Orthorhombic V4CoNi3Si4 from first principles

The starting structure is that of NiSi2 (Fm-3m), with 1/2 of the Si replaced by V and 1/4 of the Ni replaced by Co in one ordered arrangement.

Method
We optimised the atoms and lattice with plane-wave r2SCAN in our DFT code, keeping the symmetry. For comparison we relaxed it with the hybrid HSE06 (our DFT code).

Computing times, on virtual CPUs of a shared AMD EPYC server
Method | k-points | One run
r2SCAN (our DFT code) | 8×8×3 | 1.9 min on 1 CPU
r2SCAN (GPAW) | 8×8×3 | not given
r2SCAN (our DFT code, second run) | 8×8×3 | 81 s on 1 CPU
HISS (our DFT code) | 8×8×3 | 2.1 min on 6 CPUs
HSE06 (our DFT code) | 8×8×3 | 2 min on 6 CPUs
One run is the wall time to compute the 12-atom cell from scratch, at fixed geometry with those k-points, plus any analysis of its bands, orbitals and charges, which differs between methods.

The properties listed below are for a state with no moment on Co or Ni. HSE06 tends to make a metal's bands too wide and its moments too large, so a GGA is often nearer to measurement. The density of states is a broadened average over interpolated bands, and can be 20% or more from the value at the Fermi level itself. The k-mesh alone can make changes of about 3% in the density of states, so its trend here is hardly resolved.

Structure
{"space_group": "Pmm2 (No. 25)", "abc_angstrom": [3.804, 3.809, 11.076], "angles": [90, 90, 90], "sites": [["Si", "1c", 0.5, 0, 0.8803], ["Si", "1b", 0, 0.5, 0.3707], ["Si", "1c", 0.5, 0, 0.3719], ["Si", "1b", 0, 0.5, 0.1262], ["V", "1c", 0.5, 0, 0.6342], ["V", "1b", 0, 0.5, 0.6117], ["V", "1c", 0.5, 0, 0.1203], ["V", "1b", 0, 0.5, 0.8819], ["Co", "1a", 0, 0, 0.0052], ["Ni", "1d", 0.5, 0.5, 0.7648], ["Ni", "1a", 0, 0, 0.4858], ["Ni", "1d", 0.5, 0.5, 0.2469]]}

Stability
At 0 K, PBEsol in our DFT code finds no imaginary vibration at the zone centre, though the machine-learned potential SevenNet-0 finds it unstable, with imaginary vibration at the zone centre (down to 61i cm⁻¹).

Properties
Method | Formation energy (eV/atom) | Volume per atom (Å³) | Density of states within 0.4 eV of E_F (states/eV per atom)
r2SCAN | −0.231 | 13.37 | 0.57
HSE06 | −0.181 | 13.21 | 0.31

It has no band gap in r2SCAN, and the states at the Fermi level are mainly V d. It has none in HISS or HSE06 either.